Relaxed structures: TiMo3C2N2

The amount of P in TiMo3C2N2 was varied, by putting it in place of one C atom in cells of 32 and 16 atoms. In each cell the atoms and the lattice relaxed.

P substituting for C in TiMo3C2N2 (P-3m1), 12.5% P, relaxed in LDA:
{"group": "P3m1", "cell": {"a": 5.75, "c": 11.184}, "sites": [["C", "1b", "1/3", "2/3", 0.1372], ["C", "3d", 0.0008, 0.5004, 0.8686], ["C", "3d", 0.335, 0.1675, 0.1328], ["Mo", "1c", "2/3", "1/3", 0.0014], ["Mo", "1c", "2/3", "1/3", 0.2543], ["Mo", "1c", "2/3", "1/3", 0.7465], ["Mo", "3d", 0.166, 0.332, 0.2549], ["Mo", "3d", 0.1732, 0.3463, 0.7406], ["Mo", "3d", 0.1754, 0.3507, 0.0065], ["N", "1a", 0, 0, 0.6195], ["N", "1b", "1/3", "2/3", 0.3773], ["N", "3d", 0.3334, 0.1667, 0.3771], ["N", "3d", 0.5017, 0.0034, 0.6187], ["P", "1a", 0, 0, 0.8725], ["Ti", "1c", "2/3", "1/3", 0.4992], ["Ti", "3d", 0.1661, 0.3322, 0.4982]]}

P substituting for C in TiMo3C2N2 (P-3m1), 25% P, relaxed in LDA:
16
Lattice="2.8773 0 0 -1.4386 2.4918 0 0 0 22.7447" pbc="T T T"
C 0 1.661 1.404
Mo 0 0 2.755
N 0 1.661 4.123
Ti 0 0 5.484
N 1.439 0.831 6.8
Mo 0 0 8.182
P 1.439 0.831 9.897
Mo 0 0 11.692
C 0 1.661 13.101
Mo 0 0 14.463
N 0 1.661 15.829
Ti 0 0 17.186
N 1.439 0.831 18.539
Mo 0 0 19.909
C 1.439 0.831 21.261
Mo 0 0 22.705
